Relaxed structures: ScAg4

Hydrostatic pressure was applied to ScAg4. The atoms and the lattice relaxed at each pressure.

ScAg4 (I4/m), at 2 GPa, relaxed in PBEsol (VASP):
{"group": "I4/m", "cell": {"a": 6.486, "c": 4.013}, "sites": [["Ag", "8h", 0.0995, 0.3008, 0.5], ["Sc", "2a", 0, 0, 0]]}

ScAg4 (I4/m), at 4 GPa, relaxed in PBEsol (VASP):
{"group": "I4/m", "cell": {"a": 6.452, "c": 3.993}, "sites": [["Ag", "8h", 0.0996, 0.3008, 0.5], ["Sc", "2a", 0, 0, 0]]}

ScAg4 (I4/m), at 6 GPa, relaxed in PBEsol (VASP):
{"group": "I4/m", "cell": {"a": 6.42, "c": 3.975}, "sites": [["Ag", "8h", 0.0996, 0.3007, 0.5], ["Sc", "2a", 0, 0, 0]]}

ScAg4 (I4/m), at 8 GPa, relaxed in PBEsol (VASP):
{"group": "I4/m", "cell": {"a": 6.391, "c": 3.957}, "sites": [["Ag", "8h", 0.0997, 0.3007, 0.5], ["Sc", "2a", 0, 0, 0]]}
